Relaxed structures: TaNbO4

Shear strain was applied to TaNbO4 between [001] and [100]. The strain is the decrease of the right angle between them, in hundredths of a radian. Only the atoms relaxed in the strained cells.

TaNbO4 (P-421m), unstable to distortion according to a learned potential, relaxed in PBE (Quantum ESPRESSO):
{"group": "P-42_1m", "cell": {"a": 4.966, "c": 5.836}, "sites": [["Nb", "2c", 0, 0.5, 0.8784], ["O", "4e", 0.2111, 0.7111, 0.1315], ["O", "4e", 0.2116, 0.7116, 0.6207], ["Ta", "2c", 0, 0.5, 0.3738]]}

TaNbO4 (P-421m), +0.75% shear strain between [001] and [100], relaxed in PBE (Quantum ESPRESSO):
{"group": "P2_1", "cell": {"a": 4.966, "b": 4.966, "c": 5.836, "beta": 90.43}, "sites": [["Nb", "2a", 0.2501, 0.9999, 0.8785], ["O", "2a", 0.0384, 0.789, 0.1307], ["O", "2a", 0.0386, 0.7882, 0.6201], ["O", "2a", 0.4609, 0.2114, 0.133], ["O", "2a", 0.4619, 0.2115, 0.6217], ["Ta", "2a", 0.2499, 0, 0.3742]]}

TaNbO4 (P-421m), +1.5% shear strain between [001] and [100], relaxed in PBE (Quantum ESPRESSO):
{"group": "P2_1", "cell": {"a": 4.966, "b": 4.966, "c": 5.836, "beta": 90.86}, "sites": [["Nb", "2a", 0.2502, 0.9998, 0.8785], ["O", "2a", 0.038, 0.7893, 0.1296], ["O", "2a", 0.0387, 0.788, 0.6193], ["O", "2a", 0.4606, 0.2116, 0.1342], ["O", "2a", 0.4622, 0.2113, 0.6225], ["Ta", "2a", 0.2499, 0, 0.3742]]}

TaNbO4 (P-421m), +2.25% shear strain between [001] and [100], relaxed in PBE (Quantum ESPRESSO):
{"group": "P2_1", "cell": {"a": 4.967, "b": 4.966, "c": 5.837, "beta": 91.29}, "sites": [["Nb", "2a", 0.2504, 0.9996, 0.8786], ["O", "2a", 0.0376, 0.7895, 0.1285], ["O", "2a", 0.0389, 0.7879, 0.6185], ["O", "2a", 0.4603, 0.2118, 0.1354], ["O", "2a", 0.4625, 0.2111, 0.6233], ["Ta", "2a", 0.2498, 0.0001, 0.3742]]}
